La2RuZn4 (P4/nmm)

The starting structure is a calculated one, made by putting other elements into a structure from the Materials Project or the Crystallography Open Database and relaxing it with the learned potential PET-OMat.

Structure relaxed by r2SCAN in the program VASP. Also run on that structure: optPBE-vdW (VASP). Relaxed separately: PBEsol (Quantum ESPRESSO) and the machine-learned potential PET-OMat-S.

Computing times, on virtual CPUs of a shared Intel Xeon server
Method | k-points | One run
r2SCAN (VASP) | 5×5×6 | not given
PBEsol (Quantum ESPRESSO) | 5×5×6 | 5.8 min on 8 CPUs
optPBE-vdW (VASP) | 5×5×6 | not given
PET-OMat-S | n/a | under 1 s on 1 CPU
PBEsol+DMFT (w2dynamics) | 6×6×6 | not given
One run is the wall time to compute the 14-atom cell from scratch, at fixed geometry with those k-points, plus any analysis of its bands, orbitals and charges, which differs between methods. DMFT's k-points and times are for primitive cells, which can have fewer atoms, and one run covers its bands and all the iterations of its loop.

optPBE-vdW is a nonlocal van der Waals functional whose exchange was fitted to molecular dimers. The density of states is a broadened average over interpolated bands, and can be 20% or more from the value at the Fermi level itself.

The crystal is tetragonal (P4/nmm). Its primitive cell in POSCAR format:
La2RuZn4
1.0
7.1533 0 0
0 7.1533 0
0 0 5.4471
Zn Ru La
8 2 4
Direct
0.3181 0.8181 0.6888
0.1819 0.6819 0.3112
0.6819 0.8181 0.6888
0.8181 0.6819 0.3112
0.6819 0.1819 0.6888
0.8181 0.3181 0.3112
0.3181 0.1819 0.6888
0.1819 0.3181 0.3112
0 0 0.5
0.5 0.5 0.5
0 0 0
0.5 0.5 0
0.5 0 0.2172
0 0.5 0.7828

Property | Method and value
Formation energy (eV/atom) | r2SCAN gives −0.396, PBEsol gives −0.329, PET-OMat-S gives −0.348
Volume per atom (Å³) | r2SCAN gives 19.91, PBEsol gives 19.23, PET-OMat-S gives 20.33
Bulk modulus (GPa) | PET-OMat-S gives 74
Density of states within 0.4 eV of E_F (states/eV per atom) | r2SCAN gives 0.37, PBEsol gives 0.43, optPBE-vdW gives 0.44

It has no band gap in r2SCAN. r2SCAN in the program GPAW has no result, as it didn't converge within the allowed steps. Dynamical mean-field theory (PBEsol+DMFT in w2dynamics; U = 4.7 eV and J = 0.62 eV on Ru d; no 4f states) describes the paramagnet at 600 K. Such results depend on U and J. The paramagnet is a Fermi liquid. It has a mass enhancement of 1.0 and no large unscreened d moment.

At 0 K, PET-OMat-S finds no imaginary vibration in a supercell of 28 atoms.